Relaxed structures: Cu2ZnSnSe4

Biaxial strain was applied to Cu2ZnSnSe4 in the (001) plane. Positive strain is tensile. The atoms and the rest of the lattice relaxed, so that the only stress is the imposed one.

Cu2ZnSnSe4 (I-4), -1.2% biaxial strain in the (001) plane, relaxed in PBEsol (GPAW):
{"group": "I-4", "cell": {"a": 5.598, "c": 11.5}, "sites": [["Cu", "2a", 0, 0, 0], ["Cu", "2d", 0, 0.5, 0.75], ["Se", "8g", 0.2299, 0.2392, 0.8696], ["Sn", "2b", 0, 0, 0.5], ["Zn", "2c", 0, 0.5, 0.25]]}

Cu2ZnSnSe4 (I-4), +1.2% biaxial strain in the (001) plane, relaxed in PBEsol (GPAW):
{"group": "I-4", "cell": {"a": 5.734, "c": 11.15}, "sites": [["Cu", "2a", 0, 0, 0], ["Cu", "2d", 0, 0.5, 0.75], ["Se", "8g", 0.2312, 0.2399, 0.8692], ["Sn", "2b", 0, 0, 0.5], ["Zn", "2c", 0, 0.5, 0.25]]}

Cu2ZnSnSe4 (I-4), +2.4% biaxial strain in the (001) plane, relaxed in PBEsol (GPAW):
{"group": "I-4", "cell": {"a": 5.802, "c": 10.974}, "sites": [["Cu", "2a", 0, 0, 0], ["Cu", "2d", 0, 0.5, 0.75], ["Se", "8g", 0.2319, 0.2402, 0.869], ["Sn", "2b", 0, 0, 0.5], ["Zn", "2c", 0, 0.5, 0.25]]}

Cu2ZnSnSe4 (I-4), +2.4% biaxial strain in the (001) plane, other dimensions held, relaxed in PBEsol (GPAW):
{"group": "I-4", "cell": {"a": 5.802, "c": 11.325}, "sites": [["Cu", "2a", 0, 0, 0], ["Cu", "2d", 0, 0.5, 0.75], ["Se", "8g", 0.2319, 0.2407, 0.8695], ["Sn", "2b", 0, 0, 0.5], ["Zn", "2c", 0, 0.5, 0.25]]}
